Ca2CuVF10 (P-1)

The starting structure is that of CaCuF5 (P-1), with the Cu on one of its sites replaced by V.

VASP relaxed the atoms and the lattice in PBE+U, with PBE PAW potentials (F, Ca_pv, V_pv, Cu), a 520 eV cutoff, Gaussian smearing of 0.05 eV, U = 3.25 eV on V d and 4×3×2 k-points along the computed cell's own vectors. r2SCAN was run once at that geometry, with no U, from the same starting spins. The spins are collinear and spin–orbit coupling is left out, so no moment has an orbital part. An atom's moment is the part within a sphere round it, so the atoms' moments needn't add up to the cell's. In a test, such moments on V to Ni lay typically 0.2 to 0.4 μB from measured ordered moments. In a test, a search of spin orders like the one below ended with antiparallel spins for three in four known antiferromagnets, and with parallel ones for seven in eight ferromagnets.

Computing times, on virtual CPUs of a shared Intel Xeon server
Method | k-points | Work | Runs | Total CPU time
PBE+U (VASP) | 4×3×2 | 1 cell of 28 atoms, relaxed | 12 | 13 h
r2SCAN (VASP) | 4×3×2 | 1 cell of 28 atoms, fixed geometry | 1 | 5.3 h
A total includes any relaxation, mostly from another method's geometry, and further runs for band edges, spin states, other properties or references, whose cells and meshes can differ.

The PBE+U formation energy is against the pure elements, each relaxed by the same method but with no U on V. It includes the fitted corrections of Wang et al. (2021) that the Materials Project uses: −0.462 eV for each F and −1.700 eV for each V. In a test on known compounds, such values lay typically 0.05 eV per atom from measured enthalpies, and over 0.18 in one case of ten. It doesn't show whether the crystal is stable against other compounds.

The crystal is triclinic (P-1). Its 28-atom cell in extended XYZ format, in Å:
28
Lattice="1.8861 5.3235 0.1756 1.0803 -3.1566 7.4614 9.3852 -5.191 0.1604" pbc="T T T"
F 5.776 1.217 1.679
F 2.826 1.016 6.126
F 2.955 1.912 2.994
F 4.372 -0.948 1.041
F 3.254 4.169 0.829
F 2.44 -0.602 3.756
F 5.348 -1.936 6.976
F 4.276 -2.489 3.873
F 2.344 -2.142 6.589
F 5.647 0.322 4.811
F 9.526 -4.04 1.671
F 6.576 -4.241 6.118
F 6.704 -3.346 2.987
F 10.008 -0.882 1.209
F 7.003 -1.088 0.821
F 8.076 -0.535 3.924
F 9.098 -7.193 6.969
F 9.912 -2.422 4.042
F 7.98 -2.076 6.757
F 9.397 -4.936 4.803
Ca 3.983 -0.892 5.457
Ca 2.733 -2.199 2.172
Ca 9.619 -0.825 5.625
Ca 8.369 -2.133 2.34
V 0 0 0
V 5.636 0.066 0.168
Cu 1.483 1.083 3.819
Cu 5.233 -4.174 3.811

Spin moments in μB, in the same order of atoms:
PBE+U: −0.01 0.01 0.06 0.02 0.01 0.06 −0.01 −0.06 −0.02 −0.06 0.01 −0.01 −0.06 −0.02 −0.01 −0.06 0.01 0.06 0.02 0.06 −0.01 0.01 0.01 −0.01 0.98 −0.98 0.71 −0.71
r2SCAN: −0.01 0.01 0.06 0.03 0.01 0.05 −0.01 −0.05 −0.03 −0.06 0.01 −0.01 −0.06 −0.03 −0.01 −0.05 0.01 0.05 0.03 0.06 −0.01 0.01 0.01 −0.01 0.97 −0.97 0.76 −0.76

Property | Method and value
Net spin moment of the 28-atom cell | PBE+U gives 0.00 μB, r2SCAN gives 0.00 μB
Formation energy | PBE+U gives −3.314 eV/atom
Volume | PBE+U gives 16.01 Å³ per atom

In PBE+U the state given has antiparallel spins that cancel, and a gap at the computed k-points. Its spins started with sizes of 3 μB on V and 1 μB on Cu. The cell was doubled to hold this order. The crystal was first relaxed from a start with parallel spins, and two other patterns of signs were then tried at that geometry. The lower lay 2 meV per atom of Cu or V below the first state, so it was relaxed in its turn and is the one given. The first had parallel spins, with a net moment of 4.00 μB for this cell. So small a difference leaves the true order open. The relaxation kept the symmetry of the atoms and their starting spins. Any distortions of under 0.02 Å were then averaged out.